Relaxed structures from a DFT study of As on Ga's site in ZnInGaO4 (R3m); ordered model

They can include metastable forms, forms that only their symmetry keeps from distorting, and reference structures, such as a clean host or a free molecule. Many lattices were held, and may come from another functional.

A supercell with the defect (1 As, 8 Ga, 9 In, 36 O and 9 Zn atoms, charge +2), relaxed in r2SCAN:
63
Lattice="-4.9757 -8.6182 0 -9.9514 0 0 3.3171 -3.8303 -8.603" pbc="T T T"
O -8.292 -10.531 -8.055
O -4.953 -10.521 -8.001
O -1.679 -10.518 -8.016
O -6.613 -7.645 -8.001
O -0.025 -7.648 -8.018
O -4.974 -4.811 -8.016
O -1.662 -4.813 -8.018
O 1.659 -4.786 -8.049
O -3.317 -7.659 -7.919
Ga -11.569 -10.542 -6.074
Ga -8.294 -10.534 -6.075
Ga -5.021 -10.547 -6.059
O -9.938 -9.585 -6.087
O -6.651 -9.586 -6.081
O -3.319 -9.43 -6.079
Ga -9.926 -7.692 -6.069
Ga -6.668 -7.694 -6.058
As -3.317 -7.661 -6.067
O -4.851 -6.779 -6.079
O -1.786 -6.777 -6.083
O -8.299 -6.709 -6.087
Ga -8.298 -4.791 -6.081
Ga -1.673 -4.751 -6.069
Ga -4.963 -4.748 -6.073
O -6.635 -3.831 -6.088
O -3.318 -3.815 -6.087
O -0.007 -3.834 -6.087
O -3.316 -7.66 -4.237
O -9.984 -7.643 -4.14
O -6.61 -7.645 -4.133
O -8.298 -4.791 -4.13
O -4.975 -4.823 -4.147
O -1.659 -4.825 -4.14
O -6.664 -1.897 -4.148
O -3.318 -1.916 -4.112
O 0.026 -1.902 -4.133
In -9.952 -9.572 -3.061
In -8.297 -6.698 -3.057
In -9.948 -3.837 -3.057
In -6.639 -3.833 -3.092
In -3.314 -3.833 -3.061
In -13.267 -9.599 -3.012
In -6.635 -9.577 -3.037
In -11.586 -6.689 -2.996
In -4.995 -6.69 -3.012
O -11.627 -8.613 -1.997
O -8.298 -8.603 -1.989
O -4.949 -8.603 -1.991
O -3.321 -5.762 -1.997
O -9.933 -5.735 -1.968
O -6.641 -5.722 -1.98
O -8.276 -2.891 -1.98
O -4.996 -2.885 -2.005
O -1.648 -2.885 -1.989
Zn -4.941 -2.851 -0.063
Zn -11.608 -8.613 -0.011
Zn -8.291 -8.614 -0.01
Zn -4.978 -8.618 -0.002
Zn -6.64 -5.781 -0.043
Zn -9.944 -5.739 0
Zn -3.314 -5.743 -0.011
Zn -8.328 -2.857 -0.043
Zn -1.656 -2.87 -0.01

A supercell with the defect (1 As, 24 Ga, 25 In, 100 O and 25 Zn atoms, charge +2), relaxed in r2SCAN:
175
Lattice="-8.2929 -4.7879 8.603 0 9.5758 8.603 -8.2929 4.7879 -8.603" pbc="T T T"
Ga -9.948 3.832 -6.078
Ga -6.637 3.832 -6.078
O -8.292 4.788 -6.069
Ga -8.293 6.7 -6.078
O -9.955 3.828 -4.115
O -6.63 3.828 -4.115
O -8.293 6.708 -4.115
In -9.956 1.916 -3.052
In -6.629 1.916 -3.051
In -11.612 4.783 -3.052
In -8.293 4.788 -3.082
In -4.973 4.783 -3.051
In -9.948 7.665 -3.051
In -6.637 7.665 -3.051
In -13.273 1.913 -3.044
In -3.312 1.913 -3.044
In -8.293 10.539 -3.044
O -11.605 2.876 -1.97
O -8.293 2.887 -1.976
O -4.98 2.876 -1.97
O -9.939 5.739 -1.976
O -6.646 5.739 -1.976
O -8.293 8.613 -1.97
Zn -8.293 2.828 -0.046
Zn -11.622 2.866 -0.009
Zn -4.964 2.866 -0.008
Zn -9.99 5.768 -0.046
Zn -6.596 5.768 -0.046
Zn -8.293 8.632 -0.008
O -13.269 1.915 0.56
O -9.931 1.934 0.599
O -6.655 1.934 0.599
O -3.317 1.915 0.56
O -11.583 4.796 0.599
O -5.003 4.797 0.599
O -9.945 7.633 0.599
O -6.64 7.633 0.599
O -8.293 10.534 0.56
O -8.293 4.788 0.687
Ga -11.617 -0.963 2.529
Ga -8.292 -0.964 2.527
Ga -4.968 -0.963 2.529
O -13.273 -0.005 2.522
O -9.954 -0.002 2.513
O -6.632 -0.002 2.513
O -3.312 -0.005 2.522
Ga -13.299 1.898 2.53
Ga -10.008 1.894 2.54
Ga -6.578 1.894 2.54
Ga -3.286 1.898 2.53
O -14.934 2.872 2.522
O -11.639 2.856 2.526
O -4.946 2.856 2.526
O -1.651 2.872 2.522
O -8.293 3.02 2.526
Ga -11.656 4.75 2.54
Ga -4.929 4.75 2.54
Ga -14.936 4.785 2.529
As -8.293 4.788 2.54
Ga -1.65 4.785 2.529
O -13.271 5.745 2.513
O -9.824 5.672 2.526
O -6.761 5.672 2.526
O -3.314 5.745 2.513
Ga -13.274 7.664 2.527
Ga -9.941 7.72 2.54
Ga -6.644 7.72 2.54
Ga -3.311 7.664 2.527
O -11.61 8.622 2.513
O -4.975 8.622 2.513
O -8.293 8.653 2.526
Ga -11.611 10.543 2.529
Ga -4.974 10.543 2.529
Ga -8.292 10.569 2.53
O -9.953 11.498 2.522
O -6.631 11.498 2.522
O -8.293 4.788 4.368
O -11.609 -0.958 4.483
O -8.293 -0.957 4.477
O -4.976 -0.958 4.483
O -13.272 1.913 4.492
O -9.924 1.931 4.464
O -6.661 1.931 4.464
O -3.314 1.914 4.491
O -14.927 4.789 4.484
O -11.582 4.804 4.464
O -5.003 4.804 4.464
O -1.658 4.789 4.483
O -9.951 7.629 4.464
O -6.634 7.629 4.464
O -13.267 7.66 4.477
O -3.318 7.66 4.477
O -11.611 10.533 4.483
O -8.292 10.537 4.491
O -4.975 10.533 4.483
In -8.293 -2.879 5.551
In -9.951 -0.015 5.557
In -6.634 -0.015 5.556
In -8.293 2.841 5.603
In -11.614 2.87 5.554
In -4.971 2.871 5.554
In -13.281 5.753 5.557
In -9.979 5.761 5.603
In -6.607 5.761 5.603
In -3.304 5.753 5.556
In -14.932 8.621 5.551
In -11.623 8.626 5.557
In -8.293 8.623 5.554
In -4.962 8.625 5.556
In -1.653 8.621 5.55
O -9.95 -1.92 6.618
O -6.635 -1.92 6.618
O -8.293 0.941 6.624
O -11.603 0.962 6.618
O -4.982 0.962 6.617
O -13.261 3.834 6.618
O -9.932 3.842 6.599
O -6.653 3.842 6.598
O -3.324 3.834 6.617
O -14.93 6.707 6.618
O -11.624 6.712 6.624
O -8.293 6.681 6.598
O -4.961 6.712 6.623
O -1.655 6.707 6.618
O -13.273 9.577 6.618
O -9.95 9.568 6.617
O -6.635 9.568 6.617
O -3.312 9.577 6.618
Zn -9.945 -1.923 8.588
Zn -6.64 -1.923 8.588
Zn -8.293 0.944 8.605
Zn -11.601 0.956 8.594
Zn -4.984 0.957 8.594
Zn -13.265 3.839 8.594
Zn -9.952 3.83 8.602
Zn -6.633 3.83 8.602
Zn -3.32 3.839 8.594
Zn -14.931 6.712 8.588
Zn -11.622 6.71 8.605
Zn -8.292 6.704 8.602
Zn -4.963 6.71 8.605
Zn -1.654 6.712 8.588
Zn -13.278 9.575 8.588
Zn -9.957 9.569 8.594
Zn -6.628 9.569 8.594
Zn -3.307 9.575 8.588
O -8.292 2.867 9.142
O -9.956 5.748 9.142
O -6.629 5.748 9.142
O -8.293 -2.878 9.162
O -9.959 -0.008 9.16
O -6.626 -0.008 9.16
O -11.617 2.869 9.153
O -4.969 2.869 9.153
O -13.279 5.743 9.16
O -3.306 5.743 9.16
O -14.932 8.621 9.162
O -11.613 8.629 9.16
O -8.293 8.626 9.153
O -4.972 8.629 9.16
O -1.653 8.621 9.161
O -8.293 0.958 11.104
Ga -8.292 2.873 11.125
O -9.95 3.831 11.096
O -6.635 3.831 11.096
Ga -9.951 5.746 11.125
Ga -6.634 5.746 11.125
O -11.61 6.703 11.104
O -8.292 6.702 11.096
O -4.975 6.703 11.104
O -8.292 2.872 13.076
O -9.952 5.746 13.076
O -6.633 5.746 13.076
O -8.293 4.788 15.216
Zn -8.292 4.788 17.185

A supercell with the defect (1 As, 8 Ga, 9 In, 36 O and 9 Zn atoms, charge +2), relaxed in HSE06:
63
Lattice="-4.9688 -8.6062 0 -9.9376 0 0 3.3125 -3.825 -8.6122" pbc="T T T"
O -8.28 -10.517 -8.056
O -4.947 -10.505 -7.997
O -1.674 -10.503 -8.011
O -6.603 -7.636 -7.998
O -0.023 -7.639 -8.014
O -4.965 -4.803 -8.011
O -1.659 -4.804 -8.014
O 1.658 -4.779 -8.046
O -3.311 -7.648 -7.911
Ga -11.546 -10.529 -6.072
Ga -8.281 -10.519 -6.076
Ga -5.018 -10.532 -6.061
O -9.92 -9.573 -6.083
O -6.644 -9.574 -6.077
O -3.313 -9.41 -6.078
Ga -9.907 -7.685 -6.07
Ga -6.661 -7.687 -6.061
As -3.311 -7.65 -6.068
O -4.837 -6.772 -6.078
O -1.788 -6.771 -6.082
O -8.286 -6.699 -6.084
Ga -8.285 -4.784 -6.081
Ga -4.954 -4.735 -6.072
Ga -1.671 -4.738 -6.07
O -6.625 -3.825 -6.085
O -3.312 -3.805 -6.083
O -0.006 -3.827 -6.084
O -3.311 -7.649 -4.244
O -9.967 -7.633 -4.143
O -6.6 -7.634 -4.136
O -8.284 -4.783 -4.128
O -4.968 -4.814 -4.149
O -1.656 -4.816 -4.143
O -6.653 -1.896 -4.149
O -3.313 -1.913 -4.109
O 0.027 -1.899 -4.136
In -9.936 -9.558 -3.067
In -8.283 -6.687 -3.064
In -9.933 -3.83 -3.064
In -6.629 -3.827 -3.093
In -3.308 -3.827 -3.067
In -13.248 -9.586 -3.022
In -6.625 -9.563 -3.045
In -11.568 -6.679 -3.008
In -4.987 -6.681 -3.022
O -11.61 -8.6 -2.013
O -8.284 -8.59 -2.001
O -4.94 -8.59 -2.006
O -3.315 -5.755 -2.013
O -9.919 -5.727 -1.983
O -6.629 -5.716 -1.988
O -8.264 -2.883 -1.988
O -4.987 -2.879 -2.012
O -1.643 -2.88 -2.001
Zn -4.933 -2.847 -0.06
Zn -11.592 -8.601 -0.017
Zn -8.278 -8.602 -0.012
Zn -4.97 -8.606 -0.005
Zn -6.629 -5.773 -0.041
Zn -9.931 -5.732 -0.006
Zn -3.308 -5.736 -0.017
Zn -8.315 -2.853 -0.041
Zn -1.652 -2.866 -0.012

A supercell with the defect (1 As, 8 Ga, 9 In, 36 O and 9 Zn atoms, charge +2), relaxed in PBEsol:
63
Lattice="-4.9748 -8.6167 0 -9.9497 0 0 3.3166 -3.8296 -8.5971" pbc="T T T"
O -8.289 -10.529 -8.051
O -4.953 -10.519 -7.997
O -1.675 -10.517 -8.011
O -6.613 -7.645 -7.997
O -0.022 -7.649 -8.014
O -4.971 -4.807 -8.011
O -1.661 -4.809 -8.014
O 1.659 -4.785 -8.043
O -3.315 -7.657 -7.928
Ga -11.562 -10.542 -6.066
Ga -8.29 -10.532 -6.068
Ga -5.022 -10.545 -6.053
O -9.933 -9.584 -6.081
O -6.651 -9.585 -6.076
O -3.317 -9.442 -6.077
Ga -9.919 -7.693 -6.063
Ga -6.668 -7.694 -6.053
As -3.315 -7.659 -6.063
O -4.861 -6.77 -6.076
O -1.771 -6.768 -6.08
O -8.295 -6.707 -6.082
Ga -8.295 -4.79 -6.074
Ga -4.96 -4.743 -6.066
Ga -1.671 -4.745 -6.063
O -6.633 -3.831 -6.083
O -3.316 -3.812 -6.081
O -0.005 -3.832 -6.083
O -3.314 -7.658 -4.222
O -9.98 -7.642 -4.133
O -6.608 -7.645 -4.125
O -8.295 -4.79 -4.123
O -4.973 -4.82 -4.139
O -1.658 -4.822 -4.133
O -6.66 -1.897 -4.14
O -3.316 -1.915 -4.104
O 0.026 -1.901 -4.126
In -9.949 -9.57 -3.055
In -8.294 -6.697 -3.052
In -9.946 -3.835 -3.052
In -6.637 -3.832 -3.085
In -3.312 -3.831 -3.055
In -13.264 -9.598 -3.007
In -6.633 -9.575 -3.031
In -11.582 -6.687 -2.99
In -4.994 -6.689 -3.006
O -11.623 -8.612 -1.992
O -8.295 -8.601 -1.984
O -4.948 -8.601 -1.986
O -3.32 -5.76 -1.992
O -9.93 -5.733 -1.965
O -6.64 -5.721 -1.975
O -8.274 -2.89 -1.975
O -4.993 -2.883 -2
O -1.647 -2.883 -1.984
Zn -4.936 -2.848 -0.06
Zn -11.605 -8.611 -0.01
Zn -8.288 -8.612 -0.008
Zn -6.638 -5.782 -0.04
Zn -9.942 -5.738 0.001
Zn -3.312 -5.743 -0.01
Zn -8.328 -2.855 -0.04
Zn -1.654 -2.87 -0.008
Zn -0.001 0.001 0.001
